Relaxed structures: TiRuFeAl

In TiRuFeAl, a fraction x of the Ru atoms was replaced by Pt. Every composition used one cell of 12 atoms with 3 of these sites, and the atoms and the lattice relaxed.

TiRuFeAl (I-4m2), spin-polarized, relaxed in PBEsol:
{"group": "I-4m2", "cell": {"a": 4.179, "c": 5.912}, "sites": [["Al", "2a", 0, 0, 0], ["Fe", "2d", 0, 0.5, 0.75], ["Ru", "2c", 0, 0.5, 0.25], ["Ti", "2b", 0, 0, 0.5]]}

TiRuFeAl (started in I-4m2), spin-polarized, relaxed in r2SCAN:
{"group": "Imm2", "cell": {"a": 4.211, "b": 4.214, "c": 5.962}, "sites": [["Al", "2a", 0, 0, 0.5], ["Fe", "2b", 0, 0.5, 0.75], ["Ru", "2b", 0, 0.5, 0.25], ["Ti", "2a", 0, 0, 0.0001]]}

Ti3Ru2PtFe3Al3 (Imm2), relaxed in r2SCAN:
{"group": "Imm2", "cell": {"a": 4.208, "b": 12.612, "c": 5.949}, "sites": [["Al", "2a", 0, 0, 0.5043], ["Al", "4d", 0, 0.3312, 0.4978], ["Fe", "2b", 0, 0.5, 0.2512], ["Fe", "4d", 0, 0.1652, 0.2497], ["Pt", "2b", 0, 0.5, 0.7504], ["Ru", "4d", 0, 0.1666, 0.7498], ["Ti", "2a", 0, 0, 0.988], ["Ti", "4d", 0, 0.3293, 0.0058]]}

Ti3Ru2PtFe3Al3 (Imm2), relaxed in HSE06:
{"group": "Imm2", "cell": {"a": 4.199, "b": 12.587, "c": 5.94}, "sites": [["Al", "2a", 0, 0, 0.495], ["Al", "4d", 0, 0.331, 0.5026], ["Fe", "2b", 0, 0.5, 0.7491], ["Fe", "4d", 0, 0.1647, 0.7503], ["Pt", "2b", 0, 0.5, 0.2496], ["Ru", "4d", 0, 0.1667, 0.2501], ["Ti", "2a", 0, 0, 0.0129], ["Ti", "4d", 0, 0.3287, 0.9937]]}

Ti3Ru2PtFe3Al3 (Imm2), relaxed in HSEsol:
{"group": "Imm2", "cell": {"a": 4.167, "b": 12.493, "c": 5.894}, "sites": [["Al", "2a", 0, 0, 0.5049], ["Al", "4d", 0, 0.3311, 0.4975], ["Fe", "2b", 0, 0.5, 0.2509], ["Fe", "4d", 0, 0.1647, 0.2497], ["Pt", "2b", 0, 0.5, 0.7505], ["Ru", "4d", 0, 0.1667, 0.7498], ["Ti", "2a", 0, 0, 0.9872], ["Ti", "4d", 0, 0.3288, 0.0062]]}

Ti3RuPt2Fe3Al3 (Imm2), spin-polarized, relaxed in r2SCAN (doubtful):
{"group": "Imm2", "cell": {"a": 4.193, "b": 12.579, "c": 6.129}, "sites": [["Al", "2b", 0, 0.5, 0.4945], ["Al", "4d", 0, 0.1648, 0.5026], ["Fe", "2a", 0, 0, 0.2489], ["Fe", "4d", 0, 0.3314, 0.2513], ["Pt", "4d", 0, 0.334, 0.7501], ["Ru", "2a", 0, 0, 0.7499], ["Ti", "2b", 0, 0.5, 0.0123], ["Ti", "4d", 0, 0.163, 0.9932]]}

TiPtFeAl (I-4m2), spin-polarized, relaxed in PBEsol:
{"group": "I-4m2", "cell": {"a": 4.244, "c": 5.997}, "sites": [["Al", "2b", 0, 0, 0.5], ["Fe", "2c", 0, 0.5, 0.25], ["Pt", "2d", 0, 0.5, 0.75], ["Ti", "2a", 0, 0, 0]]}

TiPtFeAl (I-4m2), spin-polarized, relaxed in r2SCAN:
{"group": "I-4m2", "cell": {"a": 4.278, "c": 6.046}, "sites": [["Al", "2b", 0, 0, 0.5], ["Fe", "2c", 0, 0.5, 0.25], ["Pt", "2d", 0, 0.5, 0.75], ["Ti", "2a", 0, 0, 0]]}
